Relaxed structures: TiCo2

In TiCo2, one Co atom in 16 was replaced by Mn or Fe. All runs used one cell of 24 atoms, in which the atoms and the lattice relaxed.

TiCo2 (Fd-3m), relaxed in PBEsol:
{"group": "Fd-3m", "origin": 2, "cell": {"a": 6.553}, "sites": [["Co", "16c", 0, 0, 0], ["Ti", "8b", 0.125, 0.125, 0.625]]}

Mn substituting for Co in TiCo2 (Fd-3m), 1 in 16, relaxed in PBEsol:
{"group": "R-3m", "cell": {"a": 9.288, "c": 11.326}, "sites": [["Co", "9e", 0, 0.5, 0], ["Co", "18g", 0, 0.2495, 0.5], ["Co", "18h", 0.0838, 0.1676, 0.1636], ["Mn", "3a", 0, 0, 0], ["Ti", "6c", 0, 0, 0.3746], ["Ti", "18h", 0.0037, 0.5019, 0.3747]]}

Mn substituting for Co in TiCo2 (Fd-3m), 1 in 16, relaxed in HSE06:
{"group": "R-3m", "cell": {"a": 9.339, "c": 11.188}, "sites": [["Co", "9e", 0, 0.5, 0], ["Co", "18g", 0, 0.2487, 0.5], ["Co", "18h", 0.0838, 0.1675, 0.1594], ["Mn", "3a", 0, 0, 0], ["Ti", "6c", 0, 0, 0.3775], ["Ti", "18h", 0.0094, 0.5047, 0.3744]]}

Fe substituting for Co in TiCo2 (Fd-3m), 1 in 16, spin-polarized, relaxed in PBEsol:
{"group": "R-3m", "cell": {"a": 9.274, "c": 11.343}, "sites": [["Co", "9e", 0, 0.5, 0], ["Co", "18g", 0, 0.2498, 0.5], ["Co", "18h", 0.0836, 0.1671, 0.1652], ["Fe", "3a", 0, 0, 0], ["Ti", "6c", 0, 0, 0.3749], ["Ti", "18h", 0.0018, 0.5009, 0.3749]]}

Fe substituting for Co in TiCo2 (Fd-3m), 1 in 16, spin-polarized, relaxed in HSE06 (doubtful):
{"group": "R-3m", "cell": {"a": 9.624, "c": 11.834}, "sites": [["Co", "9e", 0, 0.5, 0], ["Co", "18g", 0, 0.2499, 0.5], ["Co", "18h", 0.0843, 0.1685, 0.1646], ["Fe", "3a", 0, 0, 0], ["Ti", "6c", 0, 0, 0.378], ["Ti", "18h", 0.0036, 0.5018, 0.3768]]}
